Computed properties of In2SnSe5 (P1)

The starting structure is a calculated one from the Alexandria database (agm005878379).

HSE06: hybrid DFT (our DFT code), gave the structure
r2SCAN: meta-GGA DFT (our DFT code), relaxed for itself
PET-MAD-S 1.6: machine-learned potential, relaxed for itself

Computing times, on virtual CPUs of a shared AMD EPYC server
Method | k-points | One run
HSE06 (our DFT code) | 3×3×3 | 73 s on 2 CPUs
r2SCAN (our DFT code) | 4×4×4 | 2 min on 1 CPU
mBJ (VASP) | 4×4×4 | not given
v2-sregTM (VASP) | 4×4×4 | not given
HISS (our DFT code) | 3×3×3 | 86 s on 2 CPUs
PET-MAD-S 1.6 | n/a | under 1 s on 1 CPU
One run is the wall time to compute the 8-atom cell from scratch, at fixed geometry with those k-points, plus any analysis of its bands, orbitals and charges, which differs between methods. Semilocal runs correct the energies, forces and stresses of HSE06 (our DFT code) and HISS (our DFT code) for a coarse k-mesh, and a single run's time leaves them out.

The HSE06 k-mesh is coarse, which can put its gap about 0.05 eV off.

{"space_group": "P1 (No. 1)", "abc_angstrom": [6.646, 6.745, 7.085], "angles": [69.2, 72.01, 71.39], "sites": [["Se", "1a", 0.0252, 0.6245, 0.9372], ["Se", "1a", 0.206, 0.8521, 0.2968], ["Se", "1a", 0.2507, 0.2085, 0.6671], ["Se", "1a", 0.6059, 0.1864, 0.1357], ["Se", "1a", 0.6422, 0.6401, 0.5093], ["In", "1a", 0.9958, 0.0019, 0.0008], ["In", "1a", 0.4371, 0.3982, 0.8313], ["Sn", "1a", 0.9948, 0.602, 0.5879]]}

Band gap (eV): HSE06 gives 1.82, r2SCAN gives 1.31
Formation energy (eV/atom): HSE06 gives −0.484, r2SCAN gives −0.505, PET-MAD-S 1.6 gives −0.508
Volume per atom (Å³): HSE06 gives 34.31, r2SCAN gives 33.65, PET-MAD-S 1.6 gives 33.39
Bulk modulus (GPa): PET-MAD-S 1.6 gives 17
Harmonic-mean electron mass (m_e): r2SCAN gives 0.216

In HSE06 the gap is direct. Local-orbital LDA in the program CP2K disagrees on the band gap, giving 0.68 eV. mBJ in the program VASP disagrees on the harmonic-mean electron mass, giving 0.334 m_e.

At 0 K, HSE06 finds no imaginary vibration at the zone centre, though PET-MAD-S 1.6 finds a vibration that is very soft or unstable.